Relaxed structures: BeS

A uniaxial stress strained BeS along [111]. Positive strain is tensile. The atoms and the rest of the lattice relaxed, so that the only stress is the imposed one.

BeS (F-43m), relaxed in MS2 (VASP):
{"group": "F-43m", "cell": {"a": 4.844}, "sites": [["Be", "4a", 0, 0, 0], ["S", "4c", 0.25, 0.25, 0.25]]}

BeS (F-43m), -3% uniaxial strain along [111], relaxed in PBEsol (Quantum ESPRESSO):
{"group": "R3m", "cell": {"a": 3.439, "c": 8.126}, "sites": [["Be", "3a", 0, 0, 0.9984], ["S", "3a", 0, 0, 0.2516]]}

BeS (F-43m), -3% uniaxial strain along [111], relaxed in PBE (GPAW):
{"group": "R3m", "cell": {"a": 3.472, "c": 8.207}, "sites": [["Be", "3a", 0, 0, 0.9985], ["S", "3a", 0, 0, 0.2515]]}

BeS (F-43m), -3% uniaxial strain along [111], relaxed in MS2 (VASP):
{"group": "R3m", "cell": {"a": 3.442, "c": 8.139}, "sites": [["Be", "3a", 0, 0, 0.9986], ["S", "3a", 0, 0, 0.2514]]}

BeS (F-43m), -1.5% uniaxial strain along [111], relaxed in PBEsol (Quantum ESPRESSO):
{"group": "R3m", "cell": {"a": 3.429, "c": 8.251}, "sites": [["Be", "3a", 0, 0, 0.9992], ["S", "3a", 0, 0, 0.2508]]}

BeS (F-43m), -1.5% uniaxial strain along [111], relaxed in PBE (GPAW):
{"group": "R3m", "cell": {"a": 3.463, "c": 8.334}, "sites": [["Be", "3a", 0, 0, 0.0007], ["S", "3a", 0, 0, 0.7493]]}

BeS (F-43m), -1.5% uniaxial strain along [111], relaxed in MS2 (VASP):
{"group": "R3m", "cell": {"a": 3.433, "c": 8.264}, "sites": [["Be", "3a", 0, 0, 0.9994], ["S", "3a", 0, 0, 0.2506]]}

BeS (F-43m), +1.5% uniaxial strain along [111], relaxed in PBEsol (Quantum ESPRESSO):
{"group": "R3m", "cell": {"a": 3.412, "c": 8.503}, "sites": [["Be", "3a", 0, 0, 0.9994], ["S", "3a", 0, 0, 0.7506]]}

BeS (F-43m), +1.5% uniaxial strain along [111], relaxed in PBE (GPAW):
{"group": "R3m", "cell": {"a": 3.446, "c": 8.588}, "sites": [["Be", "3a", 0, 0, 0.9995], ["S", "3a", 0, 0, 0.7505]]}

BeS (F-43m), +1.5% uniaxial strain along [111], relaxed in MS2 (VASP):
{"group": "R3m", "cell": {"a": 3.418, "c": 8.516}, "sites": [["Be", "3a", 0, 0, 0.0005], ["S", "3a", 0, 0, 0.2495]]}

BeS (F-43m), +3% uniaxial strain along [111], relaxed in PBEsol (Quantum ESPRESSO):
{"group": "R3m", "cell": {"a": 3.404, "c": 8.628}, "sites": [["Be", "3a", 0, 0, 0.0011], ["S", "3a", 0, 0, 0.2489]]}

BeS (F-43m), +3% uniaxial strain along [111], relaxed in PBE (GPAW):
{"group": "R3m", "cell": {"a": 3.439, "c": 8.715}, "sites": [["Be", "3a", 0, 0, 0.9991], ["S", "3a", 0, 0, 0.7509]]}

BeS (F-43m), +3% uniaxial strain along [111], relaxed in MS2 (VASP):
{"group": "R3m", "cell": {"a": 3.411, "c": 8.642}, "sites": [["Be", "3a", 0, 0, 0.0009], ["S", "3a", 0, 0, 0.2491]]}

BeS (F-43m), +3% uniaxial strain along [111], other dimensions held, relaxed in PBEsol (Quantum ESPRESSO):
{"group": "R3m", "cell": {"a": 3.42, "c": 8.628}, "sites": [["Be", "3a", 0, 0, 0.0009], ["S", "3a", 0, 0, 0.2491]]}

BeS (F-43m), +3% uniaxial strain along [111], other dimensions held, relaxed in PBE (GPAW):
{"group": "R3m", "cell": {"a": 3.454, "c": 8.715}, "sites": [["Be", "3a", 0, 0, 0.0008], ["S", "3a", 0, 0, 0.2492]]}

BeS (F-43m), +3% uniaxial strain along [111], other dimensions held, relaxed in MS2 (VASP):
{"group": "R3m", "cell": {"a": 3.425, "c": 8.642}, "sites": [["Be", "3a", 0, 0, 0.9992], ["S", "3a", 0, 0, 0.7508]]}
